Relaxed structures from a DFT study of Ge on Li's site in LiTaO3 (R3c)

They can include metastable forms and reference structures, such as a clean host or a free molecule. Learned potentials proposed many of the starting structures, and made any amorphous part.

A periodic cell (GeLi37O114Ta38, charge +2, atomic moments summing to 0.8 μB), relaxed in r2SCAN:
190
Lattice="7.706 10.3812 4.6005 12.8434 -1.483 -4.6005 -5.1374 11.8642 -4.6005" pbc="T T T"
Ge 7.703 10.383 -9.077
O 8.314 9.001 -7.664
O 6.211 10.545 -7.668
O 8.597 11.596 -7.667
Li 5.137 8.897 -6.919
Li 10.269 8.896 -6.925
Li 7.708 13.344 -6.92
Ta 10.295 5.932 -6.18
Ta 2.562 10.361 -6.18
Ta 10.264 14.844 -6.18
Ta 7.708 10.38 -6.12
O 9.623 7.479 -5.259
O 6.715 9.04 -5.26
O 4.236 10.174 -5.259
O 9.364 10.192 -5.26
O 7.043 11.911 -5.261
O 9.264 13.49 -5.258
O 12.202 3.02 -5.237
O 9.275 4.616 -5.229
O 6.786 5.721 -5.237
O 11.928 5.731 -5.227
O 4.496 7.463 -5.238
O 1.57 9.05 -5.226
O 11.842 9.058 -5.234
O -0.915 10.17 -5.236
O 1.932 11.906 -5.231
O 12.204 11.914 -5.238
O 4.132 13.508 -5.236
O 6.785 14.622 -5.237
O 11.916 14.621 -5.231
O 9.624 16.362 -5.228
O 11.836 17.953 -5.235
Li 10.282 2.991 -4.586
Li 2.568 7.407 -4.577
Li 7.71 7.4 -4.572
Li 12.851 7.415 -4.576
Li 0.021 11.844 -4.586
Li 5.126 11.866 -4.572
Li 10.286 11.871 -4.571
Li 7.702 16.316 -4.577
Li 12.82 16.303 -4.586
Ta 10.184 0.074 -3.925
Ta 12.847 4.447 -3.881
Ta 7.719 4.45 -3.897
Ta -0.003 8.893 -3.881
Ta 5.118 8.893 -3.886
Ta 10.287 8.881 -3.886
Ta 2.564 13.333 -3.897
Ta -2.458 13.386 -3.924
Ta 7.712 13.364 -3.886
Ta 12.834 13.356 -3.897
Ta 15.392 17.681 -3.923
Ta 10.273 17.798 -3.881
O 8.618 -0.193 -2.926
O 5.78 1.534 -2.942
O 10.923 1.53 -2.939
O 3.568 3.126 -2.935
O 8.711 3.12 -2.938
O 13.854 3.116 -2.94
O 6.056 4.245 -2.937
O 11.196 4.237 -2.935
O 3.213 5.984 -2.94
O 8.35 5.978 -2.937
O 13.489 5.977 -2.931
O 1.001 7.575 -2.929
O 6.142 7.583 -2.942
O 11.277 7.568 -2.936
O -1.66 8.689 -2.942
O 3.484 8.695 -2.938
O 8.628 8.69 -2.948
O 13.761 8.689 -2.939
O 0.641 10.431 -2.935
O 5.781 10.428 -2.948
O 10.912 10.426 -2.944
O 16.058 10.426 -2.938
O -1.568 12.021 -2.937
O 3.571 12.025 -2.935
O 8.709 12.025 -2.946
O 13.845 12.02 -2.936
O 0.916 13.141 -2.94
O 6.065 13.135 -2.944
O 11.197 13.14 -2.937
O 16.332 13.137 -2.942
O -1.906 14.879 -2.927
O 3.217 14.879 -2.938
O 8.357 14.881 -2.938
O 13.491 14.882 -2.941
O 1.007 16.473 -2.94
O 6.144 16.471 -2.938
O 11.281 16.475 -2.933
O 16.407 16.457 -2.924
O 3.492 17.592 -2.937
O 8.629 17.591 -2.931
O 13.763 17.592 -2.938
O 10.923 19.338 -2.942
Li 7.691 1.491 -2.263
Li -0.002 5.948 -2.28
Li 5.138 5.942 -2.281
Li 10.273 5.928 -2.282
Li 15.398 5.919 -2.28
Li 2.567 10.381 -2.282
Li 7.706 10.379 -2.28
Li 12.833 10.374 -2.281
Li 0.016 14.836 -2.264
Li 5.147 14.822 -2.281
Li 10.277 14.828 -2.282
Li 15.41 14.811 -2.264
Li 7.722 19.271 -2.28
Ta 0.038 3.024 -1.639
Ta 5.158 2.991 -1.621
Ta 10.276 2.962 -1.59
Ta 2.566 7.409 -1.586
Ta 7.707 7.417 -1.593
Ta 12.85 7.412 -1.585
Ta 17.911 7.415 -1.638
Ta -0.001 11.862 -1.59
Ta 5.141 11.86 -1.593
Ta 10.272 11.86 -1.593
Ta 15.38 11.866 -1.621
Ta 2.582 16.282 -1.62
Ta 7.705 16.317 -1.586
Ta 12.845 16.313 -1.59
Ta 5.171 20.7 -1.638
O 4.143 1.623 -0.653
O 17.075 11.673 -0.654
O 1.906 17.848 -0.654
O 1.902 0.027 -0.636
O 1.654 2.752 -0.641
O 6.781 2.755 -0.638
O 4.491 4.491 -0.634
O 9.625 4.495 -0.636
O 1.562 6.091 -0.633
O 6.698 6.096 -0.639
O 11.84 6.089 -0.638
O 4.214 7.206 -0.633
O 9.354 7.206 -0.635
O 14.495 7.203 -0.634
O 1.925 8.949 -0.641
O 7.067 8.948 -0.637
O 12.204 8.944 -0.634
O 17.341 8.954 -0.642
O 4.134 10.542 -0.634
O 9.27 10.543 -0.635
O 14.418 10.54 -0.632
O 19.58 10.529 -0.634
O 11.923 11.649 -0.64
O 1.651 11.664 -0.636
O 6.786 11.653 -0.636
O 4.503 13.398 -0.641
O 9.634 13.396 -0.636
O 14.775 13.392 -0.639
O 1.567 14.996 -0.636
O 6.705 14.993 -0.632
O 11.847 14.983 -0.634
O 4.214 16.112 -0.633
O 9.358 16.105 -0.64
O 7.066 17.849 -0.635
O 4.127 19.438 -0.639
O 1.641 20.589 -0.633
Li 7.697 4.45 0.01
Li 2.567 4.463 0.022
Li 5.142 8.896 -0.001
Li 10.274 8.899 -0.001
Li 15.401 8.886 0.021
Li 7.706 13.343 -0.002
Li 12.848 13.335 0.01
Li 2.578 13.353 0.01
Li 5.153 17.789 0.021
Ta 5.136 5.929 0.707
Ta 10.269 5.908 0.69
Ta 2.551 10.396 0.689
Ta 7.706 10.38 0.706
Ta 12.845 10.379 0.706
Ta 5.137 14.831 0.706
Ta 10.298 14.835 0.689
O 3.488 5.719 1.669
O 5.778 7.466 1.669
O 10.934 7.453 1.658
O 3.556 9.05 1.66
O 8.713 9.058 1.667
O 13.852 9.059 1.671
O 6.057 10.17 1.665
O 11.196 10.169 1.669
O 8.349 11.915 1.665
O 6.145 13.509 1.671
O 8.629 14.641 1.658
O 5.778 16.365 1.669
Li 7.707 7.424 2.274
Li 5.147 11.857 2.272
Li 10.264 11.855 2.276

A periodic cell (GeLi15O48Ta16, charge +3), relaxed in HSE06:
80
Lattice="5.1374 -8.8982 0 -5.1374 -8.8982 0 -5.1374 -2.9661 -9.201" pbc="T T T"
Li -7.649 -16.28 -9.182
Li -2.623 -16.285 -9.185
Li -5.126 -11.928 -9.189
Ge 0.004 -11.864 -8.966
Ta -5.138 -14.831 -8.465
Ta -7.598 -10.346 -8.498
Ta -2.652 -10.307 -8.496
Ta -5.159 -6.044 -8.499
O -4.266 -19.585 -7.648
O -1.453 -11.699 -7.645
O -4.55 -4.305 -7.648
O -4.119 -16.134 -7.517
O -6.776 -15.055 -7.521
O -1.64 -15.052 -7.522
O -4.512 -13.29 -7.525
O -6.692 -11.69 -7.518
O -4.177 -10.594 -7.491
O -7.087 -8.877 -7.492
O -1.937 -8.843 -7.528
O -4.143 -7.219 -7.491
Li -5.133 -17.79 -6.945
Li -7.705 -13.351 -6.95
Li -2.572 -13.35 -6.945
Li -5.135 -8.899 -6.761
Ta -2.592 -16.31 -6.154
Ta -5.127 -11.892 -6.153
Ta -2.55 -7.397 -6.154
Ta 0.002 -11.865 -6.054
O -3.605 -17.628 -5.219
O -3.202 -14.789 -5.188
O -6.132 -13.175 -5.182
O -0.978 -13.204 -5.197
O -3.478 -12.105 -5.216
O -5.742 -10.337 -5.236
O -0.666 -10.342 -5.201
O -3.578 -8.704 -5.23
O -6.08 -7.643 -5.229
O -0.932 -7.622 -5.183
O -3.182 -5.853 -5.223
O -3.486 -3.144 -5.196
Li -5.134 -14.829 -4.629
Li -2.632 -10.376 -4.596
Li -7.663 -10.329 -4.599
Li -5.106 -5.991 -4.597
Ta -2.572 -13.388 -3.869
Ta -5.138 -8.899 -3.883
Ta -0.031 -8.877 -3.87
Ta -2.534 -4.434 -3.868
O -1.648 -18.018 -2.951
O -4.505 -7.353 -2.951
O -1.569 -14.667 -2.866
O -4.207 -13.571 -2.899
O 0.95 -13.566 -2.893
O -1.948 -11.832 -2.895
O -4.116 -10.211 -2.946
O 1.001 -10.19 -2.889
O -1.639 -9.1 -2.868
O 0.625 -7.365 -2.899
O -1.555 -5.753 -2.894
O -1.922 -2.919 -2.873
Li -2.556 -16.345 -2.342
Li -5.115 -11.84 -2.346
Li -2.598 -7.408 -2.348
Li 0 -11.866 -2.246
Ta 0.066 -14.807 -1.615
Ta -2.576 -10.452 -1.617
Ta 2.517 -10.341 -1.617
Ta 0.004 -5.935 -1.631
O -0.83 -16.329 -0.572
O -0.596 -13.332 -0.608
O -3.605 -11.703 -0.626
O 1.582 -11.647 -0.601
O -0.973 -10.604 -0.603
O -3.448 -8.907 -0.572
O 1.95 -8.813 -0.634
O -1.012 -7.273 -0.629
O -3.468 -6.168 -0.627
O 1.666 -6.138 -0.626
O -0.649 -4.381 -0.632
O -0.851 -1.456 -0.57

A periodic cell (GeLi15O48Ta16, charge +2, net moment 1 μB), relaxed in HSE06:
80
Lattice="5.1374 -8.8982 0 -5.1374 -8.8982 0 -5.1374 -2.9661 -9.201" pbc="T T T"
Li -7.657 -16.278 -9.179
Li -2.609 -16.299 -9.184
Li -5.115 -11.914 -9.187
Ge 0.004 -11.859 -9.061
Ta -5.132 -14.83 -8.463
Ta -7.589 -10.349 -8.497
Ta -2.647 -10.301 -8.497
Ta -5.157 -6.042 -8.497
O -4.224 -19.563 -7.635
O -1.478 -11.677 -7.634
O -4.544 -4.346 -7.632
O -4.116 -16.139 -7.513
O -1.632 -15.055 -7.509
O -6.774 -15.05 -7.518
O -4.501 -13.29 -7.52
O -6.682 -11.685 -7.506
O -4.196 -10.586 -7.494
O -7.057 -8.855 -7.5
O -1.934 -8.841 -7.514
O -4.131 -7.245 -7.494
Li -7.709 -13.35 -6.957
Li -5.124 -17.797 -6.946
Li -2.563 -13.343 -6.943
Li -5.13 -8.898 -6.767
Ta -2.573 -16.315 -6.159
Ta -5.123 -11.878 -6.157
Ta -2.555 -7.406 -6.158
Ta 0.009 -11.866 -6.095
O -3.582 -17.638 -5.226
O -3.196 -14.786 -5.202
O -6.124 -13.178 -5.192
O -0.987 -13.19 -5.227
O -3.471 -12.086 -5.223
O -5.739 -10.337 -5.215
O -0.641 -10.335 -5.234
O -3.571 -8.706 -5.21
O -6.074 -7.643 -5.209
O -0.923 -7.621 -5.197
O -3.192 -5.863 -5.229
O -3.48 -3.161 -5.229
Li -5.124 -14.829 -4.632
Li -7.666 -10.353 -4.596
Li -2.596 -10.37 -4.589
Li -5.118 -5.969 -4.598
Ta -2.571 -13.37 -3.883
Ta -5.132 -8.899 -3.862
Ta -0.008 -8.879 -3.885
Ta -2.539 -4.446 -3.883
O -1.632 -18.022 -2.915
O -1.555 -14.648 -2.906
O -4.204 -13.555 -2.912
O 0.944 -13.546 -2.92
O -1.92 -11.828 -2.922
O -4.112 -10.201 -2.912
O 0.998 -10.206 -2.916
O -1.622 -9.117 -2.909
O -4.507 -7.36 -2.917
O 0.647 -7.366 -2.914
O -1.562 -5.764 -2.905
O -1.935 -2.922 -2.912
Li -2.534 -16.326 -2.32
Li 0.004 -11.86 -2.258
Li -5.131 -11.836 -2.317
Li -2.587 -7.437 -2.314
Ta 0.052 -14.777 -1.613
Ta -2.536 -10.445 -1.612
Ta 2.509 -10.375 -1.613
Ta 0.007 -5.933 -1.631
O -0.967 -16.144 -0.605
O -0.609 -13.296 -0.616
O -3.583 -11.686 -0.616
O 1.562 -11.681 -0.611
O -0.927 -10.606 -0.611
O -3.209 -8.87 -0.609
O 1.962 -8.835 -0.623
O -0.975 -7.255 -0.619
O -3.484 -6.159 -0.618
O 1.644 -6.121 -0.617
O -0.643 -4.41 -0.627
O -0.936 -1.669 -0.599

A periodic cell (GeLi15O48Ta16, charge +1), relaxed in HSE06:
80
Lattice="5.1374 -8.8982 0 -5.1374 -8.8982 0 -5.1374 -2.9661 -9.201" pbc="T T T"
Li -7.674 -16.296 -9.177
Li -2.6 -16.302 -9.181
Li -5.131 -11.898 -9.177
Ta -5.141 -14.832 -8.457
Ta -7.616 -10.354 -8.483
Ta -2.643 -10.318 -8.484
Ta -5.161 -6.034 -8.484
O -4.186 -19.532 -7.595
O -1.539 -11.656 -7.593
O -4.549 -4.398 -7.604
O -4.126 -16.145 -7.508
O -1.638 -15.058 -7.494
O -6.785 -15.047 -7.513
O -4.502 -13.292 -7.515
O -6.689 -11.684 -7.49
O -4.231 -10.574 -7.498
O -7.039 -8.84 -7.503
O -1.946 -8.844 -7.499
O -4.14 -7.278 -7.494
Li -5.135 -17.814 -6.934
Li -7.723 -13.343 -6.933
Li -2.558 -13.339 -6.933
Li -5.137 -8.902 -6.803
Ta -2.569 -16.322 -6.164
Ta -5.134 -11.868 -6.162
Ta -0.001 -11.868 -6.17
Ta -2.572 -7.418 -6.162
O -1.012 -13.172 -5.26
O -0.622 -10.329 -5.265
O -3.497 -3.191 -5.262
O -3.567 -17.648 -5.225
O -3.207 -14.787 -5.214
O -6.132 -13.184 -5.206
O -3.483 -12.063 -5.223
O -5.753 -10.341 -5.191
O -3.573 -8.713 -5.187
O -6.081 -7.638 -5.185
O -0.927 -7.619 -5.209
O -3.217 -5.88 -5.229
Li -5.135 -14.833 -4.61
Li -0.021 -14.829 -4.607
Li -7.693 -10.404 -4.611
Li -2.552 -10.365 -4.609
Ta -2.586 -13.359 -3.904
Ta -0.003 -8.885 -3.905
Ta -2.558 -4.459 -3.903
Ta -5.14 -8.901 -3.846
O -1.546 -14.631 -2.954
O -1.625 -9.14 -2.957
O -1.965 -2.917 -2.959
O -1.627 -18.018 -2.872
O -4.208 -13.546 -2.923
O 0.927 -13.534 -2.936
O -1.909 -11.827 -2.94
O -4.133 -10.194 -2.865
O 0.981 -10.225 -2.932
O -4.516 -7.375 -2.875
O 0.645 -7.374 -2.928
O -1.578 -5.767 -2.919
Li -2.527 -16.298 -2.278
Li -0.001 -11.866 -2.267
Li -2.578 -7.463 -2.281
Li -0.038 -2.942 -2.279
Ta 0.024 -14.755 -1.613
Ta -2.511 -10.449 -1.614
Ta 2.484 -10.405 -1.614
Ta -0.001 -5.937 -1.619
O -1.114 -15.976 -0.645
O -0.63 -13.264 -0.624
O -3.574 -11.67 -0.604
O 1.533 -11.713 -0.621
O -0.898 -10.61 -0.618
O 1.96 -8.86 -0.611
O -3.001 -8.841 -0.645
O -0.958 -7.234 -0.602
O -3.516 -6.159 -0.605
O 1.605 -6.113 -0.603
O -0.645 -4.439 -0.616
O -1.021 -1.865 -0.636
Ge -5.135 -8.909 -0.086

A periodic cell (GeLi15O48Ta16, charge +3), relaxed in DD-RSH-CAM:
80
Lattice="5.1374 -8.8982 0 -5.1374 -8.8982 0 -5.1374 -2.9661 -9.201" pbc="T T T"
Li -7.646 -16.281 -9.192
Li -2.624 -16.282 -9.195
Li -5.129 -11.931 -9.199
Ge 0.003 -11.865 -8.962
Ta -5.138 -14.83 -8.467
Ta -7.601 -10.346 -8.495
Ta -2.651 -10.31 -8.493
Ta -5.158 -6.041 -8.495
O -4.261 -19.598 -7.653
O -4.565 -4.302 -7.653
O -1.444 -11.687 -7.65
O -4.11 -16.115 -7.514
O -6.764 -15.072 -7.517
O -1.631 -15.067 -7.521
O -4.533 -13.292 -7.522
O -6.684 -11.674 -7.517
O -4.161 -10.615 -7.485
O -7.113 -8.881 -7.486
O -1.954 -8.843 -7.526
O -4.133 -7.195 -7.485
Li -5.135 -17.785 -6.957
Li -7.699 -13.352 -6.961
Li -2.576 -13.355 -6.957
Li -5.135 -8.899 -6.767
Ta -2.592 -16.311 -6.153
Ta -5.126 -11.892 -6.153
Ta -2.551 -7.396 -6.153
Ta 0.002 -11.866 -6.061
O -3.614 -17.608 -5.212
O -3.183 -14.791 -5.183
O -6.141 -13.157 -5.177
O -0.986 -13.186 -5.193
O -3.49 -12.123 -5.21
O -5.725 -10.338 -5.235
O -0.646 -10.344 -5.197
O -3.586 -8.689 -5.23
O -6.089 -7.658 -5.229
O -0.943 -7.638 -5.178
O -3.162 -5.855 -5.217
O -3.498 -3.159 -5.192
Li -5.135 -14.83 -4.642
Li -2.635 -10.377 -4.607
Li -7.663 -10.326 -4.609
Li -5.104 -5.993 -4.608
Ta -2.57 -13.39 -3.866
Ta -5.138 -8.899 -3.89
Ta -0.033 -8.877 -3.866
Ta -2.533 -4.432 -3.865
O -4.519 -7.356 -2.951
O -1.639 -18.03 -2.95
O -1.561 -14.655 -2.862
O -4.196 -13.591 -2.894
O 0.962 -13.585 -2.888
O -1.97 -11.833 -2.89
O -4.11 -10.198 -2.946
O 1.012 -10.169 -2.885
O -1.634 -9.113 -2.864
O 0.603 -7.364 -2.894
O -1.543 -5.733 -2.89
O -1.936 -2.918 -2.869
Li -2.561 -16.346 -2.361
Li -5.113 -11.845 -2.365
Li -2.595 -7.404 -2.367
Li 0 -11.866 -2.254
Ta 0.069 -14.809 -1.614
Ta -2.578 -10.453 -1.616
Ta 2.517 -10.338 -1.615
Ta 0.004 -5.935 -1.625
O -0.824 -16.325 -0.562
O -0.578 -13.337 -0.604
O -3.614 -11.693 -0.628
O 1.576 -11.628 -0.597
O -0.986 -10.618 -0.599
O -3.448 -8.914 -0.563
O 1.963 -8.81 -0.636
O -1.024 -7.257 -0.625
O -3.473 -6.181 -0.629
O 1.659 -6.156 -0.621
O -0.63 -4.378 -0.628
O -0.858 -1.453 -0.561

A periodic cell (GeLi15O48Ta16, charge +2, net moment 1 μB), relaxed in DD-RSH-CAM:
80
Lattice="5.1374 -8.8982 0 -5.1374 -8.8982 0 -5.1374 -2.9661 -9.201" pbc="T T T"
Li -7.653 -16.279 -9.187
Li -2.611 -16.295 -9.192
Li -5.117 -11.918 -9.194
Ge 0.004 -11.86 -9.021
Ta -5.131 -14.83 -8.464
Ta -7.59 -10.354 -8.504
Ta -2.643 -10.301 -8.503
Ta -5.161 -6.04 -8.504
O -4.227 -19.581 -7.652
O -4.558 -4.333 -7.651
O -1.463 -11.67 -7.649
O -4.109 -16.122 -7.51
O -6.763 -15.064 -7.515
O -1.621 -15.071 -7.506
O -4.518 -13.293 -7.517
O -6.674 -11.667 -7.502
O -4.179 -10.604 -7.49
O -7.083 -8.862 -7.496
O -1.955 -8.843 -7.511
O -4.125 -7.22 -7.49
Li -5.129 -17.793 -6.957
Li -2.565 -13.35 -6.955
Li -7.703 -13.35 -6.967
Li -5.13 -8.898 -6.774
Ta -2.574 -16.316 -6.159
Ta -5.121 -11.879 -6.157
Ta -2.554 -7.404 -6.158
Ta 0.009 -11.866 -6.106
O -3.589 -17.622 -5.22
O -3.178 -14.788 -5.197
O -6.132 -13.16 -5.188
O -0.992 -13.172 -5.226
O -3.481 -12.099 -5.218
O -5.722 -10.338 -5.213
O -0.622 -10.337 -5.232
O -3.578 -8.69 -5.208
O -6.083 -7.656 -5.207
O -0.934 -7.634 -5.192
O -3.175 -5.864 -5.224
O -3.493 -3.175 -5.228
Li -5.125 -14.83 -4.646
Li -7.665 -10.353 -4.604
Li -2.597 -10.37 -4.598
Li -5.118 -5.971 -4.604
Ta -2.572 -13.372 -3.881
Ta -5.132 -8.898 -3.862
Ta -0.009 -8.877 -3.883
Ta -2.537 -4.446 -3.882
O -1.624 -18.033 -2.913
O -1.548 -14.633 -2.903
O -4.194 -13.571 -2.908
O 0.955 -13.563 -2.915
O -1.939 -11.829 -2.918
O -4.107 -10.188 -2.909
O 1.006 -10.189 -2.911
O -1.613 -9.13 -2.907
O -4.52 -7.361 -2.915
O 0.628 -7.366 -2.91
O -1.551 -5.747 -2.903
O -1.952 -2.922 -2.909
Li -2.53 -16.327 -2.328
Li 0.005 -11.862 -2.264
Li -5.134 -11.833 -2.327
Li -2.588 -7.439 -2.324
Ta 0.052 -14.785 -1.607
Ta -2.542 -10.442 -1.607
Ta 2.515 -10.37 -1.607
Ta 0.008 -5.933 -1.636
O -0.965 -16.135 -0.59
O -0.59 -13.299 -0.613
O -3.589 -11.677 -0.617
O 1.556 -11.664 -0.608
O -0.938 -10.62 -0.608
O -3.198 -8.877 -0.596
O 1.972 -8.833 -0.623
O -0.985 -7.238 -0.616
O -3.487 -6.169 -0.619
O 1.635 -6.139 -0.615
O -0.623 -4.41 -0.624
O -0.946 -1.672 -0.587

A periodic cell (GeLi15O48Ta16, charge +1), relaxed in DD-RSH-CAM:
80
Lattice="5.1374 -8.8982 0 -5.1374 -8.8982 0 -5.1374 -2.9661 -9.201" pbc="T T T"
Li -7.672 -16.297 -9.186
Li -2.6 -16.3 -9.19
Li -5.133 -11.899 -9.186
Ta -5.14 -14.832 -8.461
Ta -7.616 -10.354 -8.487
Ta -2.642 -10.318 -8.488
Ta -5.16 -6.033 -8.488
O -4.181 -19.55 -7.598
O -1.527 -11.642 -7.597
O -4.567 -4.393 -7.607
O -4.12 -16.128 -7.505
O -6.773 -15.061 -7.51
O -1.624 -15.072 -7.491
O -4.52 -13.296 -7.512
O -6.684 -11.666 -7.487
O -4.217 -10.589 -7.496
O -7.058 -8.845 -7.501
O -1.964 -8.849 -7.496
O -4.134 -7.258 -7.493
Li -5.136 -17.814 -6.941
Li -7.722 -13.343 -6.941
Li -2.559 -13.34 -6.941
Li -5.137 -8.902 -6.813
Ta -2.568 -16.322 -6.165
Ta -5.134 -11.867 -6.164
Ta -0.001 -11.868 -6.167
Ta -2.572 -7.418 -6.164
O -1.018 -13.156 -5.257
O -0.605 -10.333 -5.262
O -3.508 -3.204 -5.259
O -3.574 -17.629 -5.221
O -3.189 -14.791 -5.209
O -6.137 -13.166 -5.202
O -3.495 -12.078 -5.22
O -5.737 -10.344 -5.19
O -3.579 -8.697 -5.186
O -6.091 -7.651 -5.184
O -0.94 -7.633 -5.205
O -3.199 -5.883 -5.226
Li -5.136 -14.833 -4.618
Li -0.021 -14.83 -4.614
Li -7.694 -10.404 -4.619
Li -2.552 -10.366 -4.617
Ta -2.585 -13.358 -3.903
Ta -0.003 -8.886 -3.904
Ta -2.559 -4.459 -3.902
Ta -5.14 -8.901 -3.848
O -1.54 -14.616 -2.952
O -1.614 -9.153 -2.954
O -1.982 -2.92 -2.956
O -1.615 -18.032 -2.87
O -4.195 -13.561 -2.919
O 0.938 -13.549 -2.93
O -1.927 -11.83 -2.933
O -4.127 -10.177 -2.864
O 0.988 -10.208 -2.926
O -4.534 -7.378 -2.873
O 0.626 -7.377 -2.923
O -1.571 -5.75 -2.915
Li -2.524 -16.3 -2.284
Li 0 -11.867 -2.274
Li -2.581 -7.464 -2.287
Li -0.037 -2.94 -2.286
Ta 0.021 -14.758 -1.613
Ta -2.513 -10.444 -1.615
Ta 2.489 -10.405 -1.615
Ta -0.001 -5.936 -1.62
O -1.116 -15.968 -0.639
O -0.612 -13.269 -0.621
O -3.579 -11.652 -0.602
O 1.528 -11.694 -0.619
O -0.912 -10.624 -0.616
O 1.978 -8.865 -0.608
O -2.994 -8.844 -0.639
O -0.967 -7.216 -0.6
O -3.53 -6.172 -0.602
O 1.595 -6.13 -0.601
O -0.625 -4.44 -0.613
O -1.027 -1.869 -0.631
Ge -5.135 -8.91 -0.075
